Relaxed structures: Pt4GeSi3

In Pt4GeSi3, a fraction x of the Pt atoms was replaced by Pd. Every composition used one cell of 8 atoms with 4 of these sites, and the atoms and the lattice relaxed.

PdPt3GeSi3 (Pm), relaxed in PBE (VASP):
{"group": "Pm", "cell": {"a": 5.685, "b": 3.624, "c": 6.087, "beta": 90.16}, "sites": [["Ge", "1b", 0.8186, 0.5, 0.4145], ["Pd", "1a", 0.4931, 0, 0.3054], ["Pt", "1a", 0.0066, 0, 0.1848], ["Pt", "1b", 0.0041, 0.5, 0.8076], ["Pt", "1b", 0.4982, 0.5, 0.7026], ["Si", "1a", 0.1819, 0, 0.5835], ["Si", "1a", 0.6826, 0, 0.9199], ["Si", "1b", 0.315, 0.5, 0.0818]]}

Pd3PtGeSi3 (Pm), relaxed in PBE (VASP):
{"group": "Pm", "cell": {"a": 5.666, "b": 3.555, "c": 6.168, "beta": 90.09}, "sites": [["Ge", "1b", 0.8186, 0.5, 0.5804], ["Pd", "1a", 0.0081, 0, 0.8137], ["Pd", "1a", 0.4928, 0, 0.6957], ["Pd", "1b", 0.4943, 0.5, 0.3031], ["Pt", "1b", 0.0016, 0.5, 0.188], ["Si", "1a", 0.1787, 0, 0.4181], ["Si", "1a", 0.6851, 0, 0.0767], ["Si", "1b", 0.3208, 0.5, 0.9244]]}

Pd4GeSi3 (Pm), relaxed in PBE (VASP):
{"group": "Pm", "cell": {"a": 5.667, "b": 3.506, "c": 6.214, "beta": 90.03}, "sites": [["Ge", "1b", 0.8225, 0.5, 0.4242], ["Pd", "1a", 0.0095, 0, 0.182], ["Pd", "1a", 0.4953, 0, 0.3058], ["Pd", "1b", 0.4922, 0.5, 0.6975], ["Pd", "1b", 0.9984, 0.5, 0.8121], ["Si", "1a", 0.1811, 0, 0.5773], ["Si", "1a", 0.6795, 0, 0.9275], ["Si", "1b", 0.3215, 0.5, 0.0736]]}
